Relaxed structures: VSnPt2Se8

Sheets with different numbers of (001) layers were taken from layered VSnPt2Se8, stacked as in the bulk. Indices refer to the conventional cell of the ordered crystal (C2/m). On the hexagonal axes of the simpler crystal in which V and Pt aren't told apart, (001) is of the type {0001}. Each sheet stands free in vacuum, and its atoms and in-plane lattice relaxed.

A sheet of VSnPt2Se8 (C2/m), 1 layer, spin-polarized, relaxed in rVV10:
12
Lattice="7.4768 0.0074 0 -3.6821 6.5073 0 0 0 15.9174" pbc="T T F"
Se 0.04 2.31 6.464
Se 1.806 5.34 6.464
Se -1.697 5.351 6.525
Se 3.759 2.173 6.553
Sn 0 0 7.959
Pt 3.738 0.004 7.959
Pt -1.841 3.254 7.959
V 1.897 3.257 7.959
Se 5.492 1.164 9.392
Se 0.036 4.342 9.364
Se 1.989 1.175 9.453
Se 3.754 4.205 9.453

A sheet of VSnPt2Se8 (C2/m), 2 layers, spin-polarized, relaxed in rVV10:
24
Lattice="7.4174 0.0739 0 -3.5949 6.4885 0 0 0 21.3704" pbc="T T F"
Se 3.874 2.138 6.268
Se -1.595 5.324 6.432
Se 0.169 2.294 6.461
Se 1.911 5.284 6.461
V 2.309 3.049 7.832
Pt -1.773 3.212 7.88
Sn -3.564 6.47 7.867
Pt 0.154 6.52 7.88
Se 0.162 4.3 9.171
Se 5.481 1.202 9.331
Se 1.996 1.15 9.446
Se 3.807 4.259 9.446
Se 0.057 2.279 11.924
Se 1.868 5.388 11.924
Se -1.617 5.336 12.04
Se 3.703 2.238 12.199
Pt -1.78 3.252 13.49
V 1.555 3.489 13.538
Sn -3.584 6.482 13.504
Pt 0.116 6.506 13.49
Se 5.46 1.214 14.938
Se 1.954 1.254 14.91
Se 3.696 4.244 14.91
Se -0.01 4.4 15.102
